Relaxed structures: WO3

In WO3, one W atom in 8 was replaced by Nb or Mo. All runs used one cell of 32 atoms, in which the atoms and the lattice relaxed.

Nb substituting for W in WO3 (P4/ncc), 1 in 8, relaxed in PBEsol (VASP):
{"group": "I4", "cell": {"a": 7.61, "c": 15.52}, "sites": [["Nb", "2a", 0, 0, 0.366], ["O", "2a", 0, 0, 0.0017], ["O", "2a", 0, 0, 0.2471], ["O", "2a", 0, 0, 0.5047], ["O", "2a", 0, 0, 0.753], ["O", "4b", 0, 0.5, 0.0019], ["O", "4b", 0, 0.5, 0.2506], ["O", "8c", 0, 0.7495, 0.126], ["O", "8c", 0, 0.7496, 0.629], ["O", "8c", 0.0004, 0.2494, 0.8777], ["O", "8c", 0.0004, 0.255, 0.3796], ["W", "2a", 0, 0, 0.1189], ["W", "2a", 0, 0, 0.6188], ["W", "2a", 0, 0, 0.8689], ["W", "4b", 0, 0.5, 0.117], ["W", "4b", 0, 0.5, 0.3663]]}
